Relaxed structures: CoPdMnNi

In CoPdMnNi, a fraction x of the Co atoms was replaced by Fe. Every composition used one cell of 16 atoms with 4 of these sites, and the atoms and the lattice relaxed.

CoPdMnNi (C2/m), spin-polarized, relaxed in PBEsol:
{"group": "C2/m", "cell": {"a": 4.426, "b": 2.553, "c": 16.518, "beta": 95.13}, "sites": [["Co", "2a", 0, 0, 0], ["Co", "2d", 0, 0.5, 0.5], ["Mn", "4i", 0.1273, 0, 0.3826], ["Ni", "4i", 0.1274, 0.5, 0.8825], ["Pd", "4i", 0.2499, 0, 0.7494]]}

FePdMnNi (C2/m), spin-polarized, relaxed in PBEsol (doubtful):
{"group": "C2/m", "cell": {"a": 4.448, "b": 2.565, "c": 16.605, "beta": 95.14}, "sites": [["Fe", "2a", 0, 0, 0], ["Fe", "2d", 0, 0.5, 0.5], ["Mn", "4i", 0.127, 0, 0.3823], ["Ni", "4i", 0.127, 0.5, 0.882], ["Pd", "4i", 0.2499, 0.5, 0.2506]]}
